Tetragonal PdNiO2 from first principles

The starting structure is that of NiO (Fm-3m), with 1/2 of the Ni replaced by Pd in one ordered arrangement.

We optimised the atoms and lattice with plane-wave PBE in VASP, keeping the symmetry. We then ran PBE+U (GPAW; U = 6.2 eV on Ni 3d) on the result. For comparison we relaxed it with the machine-learned potential PET-OMat-S.

Computing times, on virtual CPUs of a shared server
Method | k-points | One run
PBE (VASP) | 11×11×8 | not given
PBE+U (GPAW) | 11×11×8 | 9.5 min on 2 CPUs
r2SCAN (VASP) | 11×11×8 | not given
PET-OMat-S | n/a | under 1 s on 1 CPU
One run is the wall time to compute the 4-atom cell from scratch, at fixed geometry with those k-points, plus any analysis of its bands, orbitals and charges, which differs between methods.

A machine-learned potential finds that this structure, once disturbed, distorts and gains at least 132 meV per atom. The density of states is a broadened average over interpolated bands, and can be 20% or more from the value at the Fermi level itself. PBE often misses the gap of magnetic compounds like this one. The Fermi velocity is from interpolated bands, which at times puts it 10 to 20% too low. Bulk PdNiO2 was computed with parallel spins. At its relaxed geometry under PBE, the lower of two antiparallel starts ends about 160 meV per magnetic atom lower, so the moment, gap and stability given are not the ground state's.

The crystal is tetragonal (P4/mmm). Its primitive cell in extended XYZ format, in Å:
4
Lattice="3.115 0 0 0 3.115 0 0 0 4.3805" pbc="T T T"
O 0 0 2.19
O 1.558 1.558 0
Ni 1.558 1.558 2.19
Pd 0 0 0

Property | Method and value
Formation energy (eV/atom) | PBE gives −0.230
Spin moment per atom (μB) | PBE gives 0.48, PBE+U gives 0.50
Volume per atom (Å³) | PBE gives 10.63, PET-OMat-S gives 10.71
Bulk modulus (GPa) | PET-OMat-S gives 179
Density of states at E_F (states/eV per atom) | PBE gives 0.58, PBE+U gives 0.30
Mean Fermi velocity (10⁵ m/s) | PBE gives 4.3, PBE+U gives 6.6

It has no band gap in PBE, and the states at the Fermi level are mainly Ni d and Pd d.

At 0 K, PET-OMat-S finds it unstable, with imaginary vibration in a supercell of 32 atoms (down to 175i cm⁻¹).